Trigonal LiAgCl3 from first principles

LiAgCl3 was derived from LiAgF3 (R3c) by replacing F by Cl.

Method
PBE: plane-wave DFT (VASP), gave the structure
PET-MAD-S 1.6: machine-learned potential, relaxed for itself

Computing times, on virtual CPUs of a shared server
Method | k-points | One run
PBE (VASP) | 6×6×6 | not given
r2SCAN (Quantum ESPRESSO) | 6×6×6 | 8.3 min on 6 CPUs
PET-MAD-S 1.6 | n/a | under 1 s on 1 CPU
One run is the wall time to compute the 10-atom cell from scratch, at fixed geometry with those k-points, plus any analysis of its bands, orbitals and charges, which differs between methods.

A machine-learned potential finds that this structure, once disturbed, distorts and gains at least 6 meV per atom. The density of states is a broadened average over interpolated bands, and can be 20% or more from the value at the Fermi level itself.

Structure
data_LiAgCl3
_symmetry_space_group_name_H-M 'R3c'
_symmetry_Int_Tables_number 161
_cell_length_a 6.483
_cell_length_b 6.483
_cell_length_c 17.912
_cell_angle_alpha 90
_cell_angle_beta 90
_cell_angle_gamma 120
loop_
_atom_site_label
_atom_site_fract_x
_atom_site_fract_y
_atom_site_fract_z
Li1 0 0 0.3158
Cl1 0.3582 0.0163 0.2493
Ag1 0 0 0.0058

Stability
At 0 K, PET-MAD-S 1.6 finds it unstable against strain.

Properties
Property | Method and value
Formation energy (eV/atom) | PBE gives −0.935, PET-MAD-S 1.6 gives −1.120
Volume per atom (Å³) | PBE gives 21.73, PET-MAD-S 1.6 gives 21.20
Density of states at E_F (states/eV per atom) | PBE gives 0.53

It has no band gap in PBE, and the states at the Fermi level are mainly Cl p and Ag d.